Relaxed structures: CaTa4O11

In CaTa4O11, one O atom in 22 (site 3 of 3) was replaced by P, S or Se. All runs used one cell of 32 atoms, in which the atoms and the lattice relaxed.

CaTa4O11 (P6322), relaxed in revPBE0:
{"group": "P6_322", "cell": {"a": 6.239, "c": 12.295}, "sites": [["Ca", "2c", "1/3", "2/3", 0.25], ["O", "4f", "1/3", "2/3", 0.0336], ["O", "6g", 0, 0.2448, 0], ["O", "12i", 0.0553, 0.4344, 0.6556], ["Ta", "2d", "1/3", "2/3", 0.75], ["Ta", "6g", 0, 0.3574, 0.5]]}

P substituting for O (site 3 of 3) in CaTa4O11 (P6322), 1 in 22, spin-polarized, relaxed in HSE06:
32
Lattice="6.2992 0.0776 0.0505 -3.0825 5.3126 0.0483 0.0994 0.1682 12.4083" pbc="T T T"
O 1.471 0.091 0.038
Ta 4.107 0.113 0.042
Ta 1.157 1.977 0.093
O 2.48 4.199 0.081
O 0.049 3.661 0.502
O 3.762 0.395 1.955
O 1.59 2.134 1.994
O 4.194 3.156 1.986
Ta 3.21 1.897 3.11
Ca 0.047 3.635 3.092
O 2.619 0.373 4.286
O 4.824 2.13 4.25
O 2.207 3.109 4.317
O 0.067 3.588 5.848
O 0.788 1.316 6.129
O 1.749 5.393 6.094
Ta 5.159 2.06 6.169
Ta 2.084 3.533 6.212
Ta -0.836 5.391 6.215
O 4.057 4.016 6.296
O 3.197 1.839 6.617
O 1.67 3.441 8.144
O -0.51 5.12 8.156
P -0.582 1.552 8.55
Ca 3.038 1.954 9.422
Ta 0.173 3.802 9.402
O -1.476 3.569 10.487
O 0.643 5.302 10.628
O 1.267 2.704 10.66
O 3.274 2.066 12.106
O -0.688 1.643 12.414
Ta -1.833 3.609 12.407

P substituting for O (site 3 of 3) in CaTa4O11 (P6322), 1 in 22, spin-polarized, relaxed in PBEsol:
32
Lattice="6.2719 0.0557 0.0469 -3.0876 5.3163 0.0438 0.0914 0.1531 12.4223" pbc="T T T"
O 1.492 0.078 0.024
Ta 4.072 0.094 0.04
Ta 1.163 1.987 0.087
O 2.445 4.154 0.082
O 0.039 3.644 0.506
O 3.739 0.373 1.957
O 1.572 2.122 1.995
O 4.18 3.133 1.979
Ta 3.19 1.876 3.116
Ca 0.034 3.622 3.091
O 2.59 0.364 4.286
O 4.802 2.107 4.256
O 2.182 3.096 4.312
O 0.039 3.587 5.831
O 1.673 5.383 6.1
O 0.794 1.349 6.162
Ta 5.116 2.044 6.192
Ta 2.04 3.499 6.212
Ta -0.829 5.385 6.225
O 4.005 4.022 6.293
O 3.171 1.839 6.659
O 1.65 3.435 8.15
O -0.535 5.115 8.168
P -0.575 1.528 8.544
Ca 3.011 1.921 9.417
Ta 0.152 3.776 9.403
O -1.498 3.532 10.482
O 0.624 5.278 10.621
O 1.252 2.684 10.659
O 3.254 2.028 12.1
O -0.684 1.605 12.42
Ta -1.84 3.589 12.417

P substituting for O (site 3 of 3) in CaTa4O11 (P6322), 1 in 22, spin-polarized, relaxed in r2SCAN:
32
Lattice="6.2995 0.067 0.0468 -3.0918 5.3253 0.0493 0.0918 0.1662 12.4245" pbc="T T T"
O 1.479 0.087 0.031
Ta 4.101 0.106 0.04
Ta 1.156 1.984 0.092
O 2.467 4.191 0.083
O 0.042 3.663 0.505
O 3.762 0.388 1.957
O 1.582 2.13 1.997
O 4.192 3.154 1.984
Ta 3.205 1.892 3.115
Ca 0.04 3.637 3.098
O 2.611 0.367 4.288
O 4.819 2.128 4.256
O 2.198 3.111 4.317
O 0.054 3.594 5.852
O 0.791 1.329 6.135
O 1.725 5.398 6.095
Ta 5.157 2.048 6.183
Ta 2.073 3.528 6.217
Ta -0.841 5.397 6.225
O 4.039 4.03 6.304
O 3.194 1.84 6.635
O 1.66 3.447 8.153
O -0.524 5.13 8.169
P -0.581 1.542 8.563
Ca 3.033 1.954 9.434
Ta 0.157 3.801 9.413
O -1.5 3.569 10.493
O 0.626 5.306 10.637
O 1.259 2.711 10.672
O 3.265 2.059 12.116
O -0.692 1.632 12.423
Ta -1.85 3.618 12.424

P substituting for O (site 3 of 3) in CaTa4O11 (P6322), 1 in 22, spin-polarized, relaxed in revPBE0:
32
Lattice="6.3353 0.0956 0.0539 -3.0851 5.3277 0.0478 0.1069 0.1716 12.4369" pbc="T T T"
O 1.468 0.096 0.047
Ta 4.141 0.125 0.044
Ta 1.162 1.975 0.095
O 0.062 3.682 0.504
O 3.796 0.41 1.963
O 1.61 2.146 2
O 4.219 3.185 1.998
Ta 3.237 1.917 3.115
Ca 0.058 3.654 3.097
O 2.638 0.383 4.3
O 4.86 2.145 4.261
O 2.236 3.132 4.331
O 0.085 3.6 5.868
O 0.781 1.295 6.139
O 1.796 5.422 6.112
Ta 5.195 2.09 6.181
Ta 2.117 3.573 6.227
Ta -0.836 5.415 6.225
O 4.103 4.03 6.313
O 3.221 1.851 6.622
O 1.695 3.464 8.164
O -0.5 5.14 8.176
P -0.589 1.581 8.571
Ca 3.054 1.958 9.438
Ta 0.193 3.824 9.425
O -1.459 3.598 10.52
O 1.282 2.711 10.688
O 0.67 5.327 10.656
O 3.304 2.09 12.143
O -0.686 1.662 12.447
Ta -1.825 3.619 12.435
O 2.624 4.417 12.511

S substituting for O (site 3 of 3) in CaTa4O11 (P6322), 1 in 22, relaxed in HSE06:
32
Lattice="6.2906 0.0894 0.0381 -3.0686 5.3138 0.0529 0.0756 0.1655 12.4173" pbc="T T T"
Ta 4.087 0.122 0.047
O -0.792 1.471 0.017
O 1.482 0.094 0.071
Ta 1.151 1.971 0.087
O 2.48 4.212 0.073
O 0.059 3.66 0.503
O 3.766 0.406 1.943
O 1.596 2.137 1.989
O 4.197 3.159 1.996
Ta 3.2 1.911 3.121
Ca 0.066 3.636 3.098
O 2.649 0.356 4.271
O 4.826 2.136 4.259
O 2.211 3.119 4.318
O 0.086 3.577 5.87
O 0.784 1.275 6.037
O 1.763 5.401 6.139
Ta 5.172 2.056 6.155
Ta 2.097 3.537 6.241
Ta -0.831 5.39 6.203
O 4.066 4.006 6.286
O 3.181 1.832 6.595
O 1.674 3.468 8.16
O -0.532 5.115 8.159
S -0.745 1.717 8.506
Ca 3.011 1.94 9.408
Ta 0.143 3.821 9.426
O -1.475 3.637 10.546
O 1.192 2.646 10.643
O 0.658 5.287 10.612
O 3.243 2.07 12.083
Ta -1.855 3.604 12.436

S substituting for O (site 3 of 3) in CaTa4O11 (P6322), 1 in 22, relaxed in PBEsol:
32
Lattice="6.279 0.0569 0.0336 -3.0903 5.3091 0.0512 0.0657 0.1549 12.4444" pbc="T T T"
Ta 4.065 0.098 0.044
O -0.789 1.45 0.013
O 1.485 0.084 0.06
Ta 1.155 1.985 0.084
O 2.43 4.138 0.076
O 0.034 3.639 0.512
O 3.745 0.382 1.947
O 1.576 2.121 1.994
O 4.182 3.128 1.991
Ta 3.182 1.886 3.126
Ca 0.045 3.619 3.097
O 2.632 0.34 4.277
O 4.806 2.112 4.265
O 2.185 3.099 4.317
O 0.056 3.573 5.866
O 0.807 1.325 6.074
O 1.724 5.368 6.143
Ta 5.15 2.016 6.172
Ta 2.054 3.47 6.246
Ta -0.843 5.369 6.221
O 4.021 3.992 6.295
O 3.175 1.811 6.629
O 1.646 3.436 8.175
O -0.559 5.1 8.177
S -0.766 1.692 8.522
Ca 2.99 1.91 9.437
Ta 0.119 3.787 9.434
O -1.506 3.608 10.558
O 0.626 5.254 10.629
O 1.169 2.622 10.654
O 3.222 2.027 12.085
Ta -1.88 3.587 12.457

S substituting for O (site 3 of 3) in CaTa4O11 (P6322), 1 in 22, relaxed in r2SCAN:
32
Lattice="6.297 0.0778 0.0337 -3.0817 5.3219 0.0537 0.0667 0.162 12.4348" pbc="T T T"
Ta 4.088 0.113 0.046
O 1.485 0.088 0.064
Ta 1.151 1.976 0.085
O 2.466 4.193 0.073
O 0.049 3.658 0.505
O 3.769 0.397 1.946
O 1.59 2.131 1.991
O 4.197 3.153 1.993
Ta 3.198 1.906 3.124
Ca 0.058 3.633 3.103
O 2.645 0.35 4.273
O 4.825 2.133 4.264
O 2.204 3.12 4.319
O 0.073 3.583 5.877
O 0.789 1.293 6.042
O 1.75 5.401 6.137
Ta 5.173 2.043 6.168
Ta 2.085 3.526 6.247
Ta -0.843 5.394 6.212
O 4.052 4.013 6.296
O 3.181 1.829 6.611
O 1.666 3.471 8.172
O -0.549 5.12 8.172
S -0.745 1.698 8.521
Ca 3.011 1.94 9.427
Ta 0.128 3.816 9.435
O -1.502 3.632 10.552
O 0.639 5.283 10.625
O 1.181 2.646 10.655
O 3.235 2.057 12.092
O -0.724 1.624 12.446
Ta -1.876 3.607 12.451

S substituting for O (site 3 of 3) in CaTa4O11 (P6322), 1 in 22, relaxed in revPBE0:
32
Lattice="6.3205 0.1099 0.0425 -3.0661 5.3327 0.053 0.0849 0.1714 12.4457" pbc="T T T"
O -0.796 1.489 0.02
O 1.484 0.1 0.081
Ta 4.116 0.138 0.05
Ta 1.156 1.971 0.09
O 0.077 3.685 0.504
O 3.798 0.423 1.95
O 1.615 2.152 1.995
O 4.221 3.19 2.01
Ta 3.226 1.934 3.129
Ca 0.08 3.658 3.105
O 2.669 0.368 4.283
O 4.857 2.155 4.273
O 2.238 3.145 4.334
O 0.106 3.589 5.891
O 0.773 1.248 6.043
Ta 5.202 2.089 6.172
Ta -0.824 5.418 6.213
O 1.798 5.438 6.16
Ta 2.131 3.586 6.259
O 4.109 4.028 6.303
O 3.197 1.849 6.605
O 1.7 3.498 8.18
O -0.52 5.139 8.179
S -0.743 1.749 8.525
Ca 3.024 1.946 9.411
Ta 0.164 3.85 9.453
O -1.452 3.671 10.581
O 0.689 5.321 10.637
O 1.211 2.661 10.671
O 3.273 2.103 12.122
Ta -1.841 3.62 12.466
O 2.606 4.442 12.516

Se substituting for O (site 3 of 3) in CaTa4O11 (P6322), 1 in 22, relaxed in HSE06:
32
Lattice="6.2815 0.116 0.0455 -3.0412 5.3236 0.0642 0.09 0.2 12.4415" pbc="T T T"
O 1.502 0.117 0.085
Ta 4.075 0.16 0.058
Ta 1.155 1.988 0.102
O 2.514 4.291 0.089
O 0.083 3.691 0.524
O 3.776 0.435 1.955
O 1.605 2.164 2.006
O 4.206 3.199 2.019
Ta 3.211 1.946 3.128
Ca 0.085 3.666 3.1
O 2.666 0.376 4.275
O 4.841 2.164 4.274
O 2.23 3.148 4.34
O 0.109 3.586 5.9
O 0.768 1.244 6.007
O 1.761 5.446 6.147
Ta 5.167 2.103 6.164
Ta -0.798 5.421 6.208
Ta 2.12 3.599 6.26
O 4.092 4.033 6.308
O 3.173 1.864 6.62
O 1.695 3.535 8.178
O -0.519 5.141 8.177
Se -0.652 1.583 8.615
Ca 2.938 1.932 9.362
Ta 0.175 3.893 9.475
O -1.439 3.713 10.584
O 1.242 2.734 10.694
O 0.661 5.354 10.661
O 3.265 2.151 12.142
O -0.694 1.7 12.457
Ta -1.818 3.658 12.465

Se substituting for O (site 3 of 3) in CaTa4O11 (P6322), 1 in 22, relaxed in PBEsol:
32
Lattice="6.2706 0.0942 0.0406 -3.0544 5.3153 0.0626 0.0795 0.1894 12.4601" pbc="T T T"
O 1.508 0.108 0.076
Ta 4.056 0.14 0.054
Ta 1.163 1.998 0.097
O 2.48 4.23 0.088
O 0.067 3.671 0.531
O 3.763 0.415 1.958
O 1.594 2.153 2.007
O 4.201 3.175 2.014
Ta 3.202 1.925 3.132
Ca 0.071 3.647 3.097
O 2.651 0.364 4.277
O 4.825 2.144 4.28
O 2.208 3.13 4.338
O 0.081 3.586 5.895
O 0.782 1.287 6.038
Ta 5.145 2.083 6.185
Ta -0.806 5.406 6.22
O 1.727 5.42 6.152
Ta 2.082 3.548 6.26
O 4.054 4.023 6.313
O 3.167 1.852 6.656
O 1.663 3.505 8.184
O -0.548 5.127 8.19
Se -0.669 1.552 8.629
Ca 2.914 1.904 9.365
Ta 0.153 3.862 9.479
O -1.464 3.685 10.588
O 1.228 2.711 10.696
O 0.635 5.324 10.668
O 3.249 2.114 12.139
O -0.699 1.67 12.469
Ta -1.834 3.634 12.479

Se substituting for O (site 3 of 3) in CaTa4O11 (P6322), 1 in 22, relaxed in r2SCAN:
32
Lattice="6.2935 0.1056 0.0398 -3.056 5.3266 0.0655 0.0784 0.196 12.4537" pbc="T T T"
O 1.498 0.11 0.077
Ta 4.083 0.148 0.056
Ta 1.156 1.991 0.099
O 2.503 4.265 0.086
O 0.072 3.685 0.525
O 3.783 0.426 1.956
O 1.602 2.156 2.006
O 4.209 3.192 2.012
Ta 3.212 1.94 3.131
Ca 0.077 3.659 3.105
O 2.665 0.369 4.275
O 4.843 2.161 4.275
O 2.224 3.147 4.338
O 0.095 3.592 5.904
O 0.773 1.265 6.008
O 1.758 5.441 6.143
Ta 5.171 2.094 6.175
Ta -0.815 5.423 6.216
Ta 2.108 3.586 6.263
O 4.081 4.036 6.317
O 3.177 1.859 6.631
O 1.683 3.532 8.185
O -0.537 5.144 8.186
Se -0.653 1.559 8.625
Ca 2.951 1.943 9.389
Ta 0.155 3.884 9.478
O -1.472 3.7 10.581
O 1.23 2.732 10.701
O 0.638 5.345 10.67
O 3.256 2.133 12.142
O -0.706 1.685 12.463
Ta -1.842 3.655 12.474

Se substituting for O (site 3 of 3) in CaTa4O11 (P6322), 1 in 22, relaxed in revPBE0:
32
Lattice="6.3155 0.1242 0.0496 -3.0511 5.3413 0.0639 0.0985 0.2041 12.4771" pbc="T T T"
O -0.789 1.514 0.02
O 1.496 0.122 0.093
Ta 4.109 0.168 0.061
Ta 1.161 1.992 0.104
O 0.09 3.71 0.526
O 3.804 0.445 1.962
O 1.619 2.172 2.014
O 4.225 3.221 2.031
Ta 3.231 1.962 3.137
Ca 0.092 3.685 3.109
O 2.681 0.382 4.291
O 4.869 2.172 4.288
O 2.254 3.167 4.355
O 0.12 3.596 5.919
O 0.77 1.236 6.024
Ta 5.199 2.117 6.179
Ta -0.804 5.44 6.223
O 1.795 5.467 6.166
Ta 2.142 3.624 6.281
O 4.124 4.045 6.327
O 3.193 1.869 6.632
O 1.717 3.556 8.204
O -0.511 5.155 8.201
Se -0.656 1.609 8.636
Ca 2.956 1.939 9.384
Ta 0.19 3.914 9.505
O -1.426 3.741 10.623
O 1.256 2.741 10.727
O 0.684 5.377 10.695
O 3.293 2.17 12.186
Ta -1.814 3.676 12.501
O 2.637 4.528 12.565
